Relaxed structures: Cs6BiSbTe6

In Cs6BiSbTe6, every Te atom was replaced by S or Se. Each began in the structure of Cs6BiSbTe6, and the atoms and the lattice relaxed within its symmetry.

Cs6BiSbTe6 (R3m), relaxed in r2SCAN (VASP):
{"group": "R3m", "cell": {"a": 12.316, "c": 15.725}, "sites": [["Bi", "3a", 0, 0, 0.1758], ["Cs", "9b", 0.0489, 0.5245, 0.6658], ["Cs", "9b", 0.0539, 0.527, 0.1676], ["Sb", "3a", 0, 0, 0.6787], ["Te", "9b", 0.0875, 0.5438, 0.9181], ["Te", "9b", 0.0945, 0.5473, 0.4188]]}

Cs6BiSbTe6 (R3m), relaxed in LDA (GPAW):
{"group": "R3m", "cell": {"a": 11.667, "c": 15.229}, "sites": [["Bi", "3a", 0, 0, 0.174], ["Cs", "9b", 0.0542, 0.5271, 0.666], ["Cs", "9b", 0.0584, 0.5292, 0.1671], ["Sb", "3a", 0, 0, 0.6767], ["Te", "9b", 0.0781, 0.539, 0.9193], ["Te", "9b", 0.0848, 0.5424, 0.4192]]}

Cs6BiSbS6 (R3m), relaxed in PBEsol (VASP):
{"group": "R3m", "cell": {"a": 11.223, "c": 14.093}, "sites": [["Bi", "3a", 0, 0, 0.1795], ["Cs", "9b", 0.0404, 0.5202, 0.6626], ["Cs", "9b", 0.0462, 0.5231, 0.1654], ["S", "9b", 0.0958, 0.5479, 0.9188], ["S", "9b", 0.1046, 0.5523, 0.4205], ["Sb", "3a", 0, 0, 0.684]]}

Cs6BiSbS6 (R3m), relaxed in LDA (GPAW):
{"group": "R3m", "cell": {"a": 10.78, "c": 14.067}, "sites": [["Bi", "3a", 0, 0, 0.1803], ["Cs", "9b", 0.0484, 0.5242, 0.6625], ["Cs", "9b", 0.0534, 0.5267, 0.1646], ["S", "9b", 0.0879, 0.544, 0.9194], ["S", "9b", 0.0969, 0.5484, 0.4204], ["Sb", "3a", 0, 0, 0.6845]]}

Cs6BiSbSe6 (R3m), unstable to distortion according to a learned potential, relaxed in PBEsol (VASP):
{"group": "R3m", "cell": {"a": 11.469, "c": 14.627}, "sites": [["Bi", "3a", 0, 0, 0.1787], ["Cs", "9b", 0.0446, 0.5223, 0.6639], ["Cs", "9b", 0.0497, 0.5249, 0.166], ["Sb", "3a", 0, 0, 0.682], ["Se", "9b", 0.0885, 0.5442, 0.9188], ["Se", "9b", 0.0966, 0.5483, 0.4197]]}

Cs6BiSbSe6 (R3m), unstable to distortion according to a learned potential, relaxed in LDA (GPAW):
{"group": "R3m", "cell": {"a": 11.106, "c": 14.476}, "sites": [["Bi", "3a", 0, 0, 0.1784], ["Cs", "9b", 0.05, 0.525, 0.6639], ["Cs", "9b", 0.0546, 0.5273, 0.1656], ["Sb", "3a", 0, 0, 0.6818], ["Se", "9b", 0.0831, 0.5415, 0.9192], ["Se", "9b", 0.091, 0.5455, 0.4197]]}

Cs6BiSbSe6 (R3m), held on the lattice of Cs6BiSbTe6, relaxed in r2SCAN (VASP):
{"group": "R3m", "cell": {"a": 12.316, "c": 15.724}, "sites": [["Bi", "3a", 0, 0, 0.1838], ["Cs", "9b", 0.0318, 0.5159, 0.66], ["Cs", "9b", 0.0376, 0.5188, 0.1636], ["Sb", "3a", 0, 0, 0.6884], ["Se", "9b", 0.1037, 0.5518, 0.919], ["Se", "9b", 0.1106, 0.2212, 0.7551]]}

Cs6BiSbSe6 (R3m), held on the lattice of Cs6BiSbTe6, relaxed in PBEsol (VASP):
{"group": "R3m", "cell": {"a": 11.983, "c": 15.469}, "sites": [["Bi", "3a", 0, 0, 0.183], ["Cs", "9b", 0.033, 0.5165, 0.6605], ["Cs", "9b", 0.0387, 0.5194, 0.164], ["Sb", "3a", 0, 0, 0.687], ["Se", "9b", 0.0977, 0.5489, 0.9193], ["Se", "9b", 0.106, 0.553, 0.4215]]}

Cs6BiSbSe6 (R3m), held on the lattice of Cs6BiSbTe6, relaxed in LDA (GPAW):
{"group": "R3m", "cell": {"a": 11.665, "c": 15.232}, "sites": [["Bi", "3a", 0, 0, 0.1804], ["Cs", "9b", 0.0366, 0.5183, 0.6627], ["Cs", "9b", 0.042, 0.521, 0.166], ["Sb", "3a", 0, 0, 0.6848], ["Se", "9b", 0.0935, 0.5467, 0.918], ["Se", "9b", 0.1018, 0.5509, 0.42]]}
